Computed properties of SrB2PtO6 (R-3)

The starting structure is a calculated one, made by putting other elements into a structure from the Materials Project or the Crystallography Open Database and relaxing it with the learned potential PET-OMat.

HSE06: hybrid DFT (our DFT code), gave the structure
r2SCAN: meta-GGA DFT (our DFT code), relaxed for itself

Computing times, on virtual CPUs of a shared AMD EPYC server
Method | k-points | One run
HSE06 (our DFT code) | 7×7×7 | 52 s on 4 CPUs
r2SCAN (our DFT code) | 7×7×7 | 54 s on 1 CPU
LAK (VASP) | 7×7×7 | not given
r2SCAN0 (our DFT code) | 3×3×3 | 43 s on 1 CPU
HSE06+BSE (VASP) | 7×7×7 | not given
One run is the wall time to compute the 10-atom cell from scratch, at fixed geometry with those k-points, plus any analysis of its bands, orbitals and charges, which differs between methods. Semilocal runs correct the energies, forces and stresses of r2SCAN0 (our DFT code) for a coarse k-mesh, and a single run's time leaves them out. The time of a method with +BSE in its name includes its semilocal bands and screening, but not the run whose gap it borrows.

Spin-orbit coupling is left out of the properties listed below, though the crystal holds Pt.

Method | Band gap (eV) | Formation energy (eV/atom) | Volume per atom (Å³)
HSE06 | 4.12 | −2.115 | 11.46
r2SCAN | 2.71 | −2.218 | 11.53

In HSE06 the gap is indirect. r2SCAN0 typically makes a semiconductor's gap 0.7 eV too wide. The hybrid r2SCAN0 in our DFT code disagrees on the band gap, giving 5.30 eV. TASK in the program GPAW has no result, as it didn't converge within the allowed steps. Excitons were added by the Bethe-Salpeter equation (HSE06+BSE, in VASP), on r2SCAN bands moved rigidly to the gap of HSE06. In tests, such excitons' binding energies lay 10 to 90% above those of published calculations. The ions are held still. In a polar crystal their screening weakens the real binding, at times severalfold if it is well under 1 eV. HSE06's gap is often 1 to 3 eV too narrow in a wide-gap crystal, and about 1 eV in a thin film, which puts the excitons too low by as much, and an index up to 15% too high. In HSE06+BSE, the lowest direct exciton's binding energy is 2.09 eV and the lowest bright exciton's energy is 3.72 eV. The binding energy counts from the smallest direct gap, and that exciton is dark or weak.

At 0 K, HSE06 finds no imaginary vibration at the zone centre.

The crystal is trigonal (R-3). Its primitive cell in JSON:
{"lattice_angstrom": [[4.8465, 0.0, 0.0], [-2.4232, -4.1972, 0.0], [0.0, 2.7981, -5.6331]], "species": ["B", "B", "O", "O", "O", "O", "O", "O", "Sr", "Pt"], "fractional": [[0.2297, 0.4594, 0.6891], [0.7703, 0.5406, 0.3109], [0.276, 0.7715, 0.7059], [0.724, 0.2285, 0.2941], [0.9344, 0.2104, 0.7059], [0.0656, 0.7896, 0.2941], [0.4955, 0.4299, 0.7059], [0.5045, 0.5701, 0.2941], [0.0, 0.0, 0.0], [0.5, 0.0, 0.5]]}